Relaxed structures: HgZn3Te4

A uniaxial stress strained HgZn3Te4 along [010]. Positive strain is tensile. Indices refer to the conventional cell of the ordered crystal (Amm2). On the cubic axes of the simpler crystal in which Zn and Hg aren't told apart, [010] is of the type <110>. The atoms and the rest of the lattice relaxed, so that the only stress is the imposed one.

HgZn3Te4 (Amm2), -1% uniaxial strain along [010], relaxed in PBEsol (VASP):
{"group": "Amm2", "cell": {"a": 4.37, "b": 8.655, "c": 12.438}, "sites": [["Hg", "2b", 0.5, 0, 0.2492], ["Te", "2a", 0, 0, 0.3861], ["Te", "2a", 0, 0, 0.8742], ["Te", "4e", 0.5, 0.2397, 0.6193], ["Zn", "2b", 0.5, 0, 0.751], ["Zn", "4d", 0, 0.247, 0.0005]]}

HgZn3Te4 (Amm2), -2% uniaxial strain along [010], relaxed in PBEsol (VASP):
{"group": "Amm2", "cell": {"a": 4.372, "b": 8.568, "c": 12.509}, "sites": [["Hg", "2b", 0.5, 0, 0.2502], ["Te", "2a", 0, 0, 0.386], ["Te", "2a", 0, 0, 0.8734], ["Te", "4e", 0.5, 0.24, 0.6188], ["Zn", "2b", 0.5, 0, 0.751], ["Zn", "4d", 0, 0.2465, 0.0009]]}

HgZn3Te4 (Amm2), -3% uniaxial strain along [010], relaxed in PBEsol (VASP):
{"group": "Amm2", "cell": {"a": 4.373, "b": 8.48, "c": 12.578}, "sites": [["Hg", "2b", 0.5, 0, 0.2513], ["Te", "2a", 0, 0, 0.3858], ["Te", "2a", 0, 0, 0.8725], ["Te", "4e", 0.5, 0.2403, 0.6183], ["Zn", "2b", 0.5, 0, 0.7511], ["Zn", "4d", 0, 0.246, 0.0014]]}

HgZn3Te4 (Amm2), -3% uniaxial strain along [010], other dimensions held, relaxed in PBEsol (VASP):
{"group": "Amm2", "cell": {"a": 4.369, "b": 8.48, "c": 12.367}, "sites": [["Hg", "2b", 0.5, 0, 0.2512], ["Te", "2a", 0, 0, 0.3861], ["Te", "2a", 0, 0, 0.8724], ["Te", "4e", 0.5, 0.2401, 0.6181], ["Zn", "2b", 0.5, 0, 0.7512], ["Zn", "4d", 0, 0.2456, 0.0014]]}
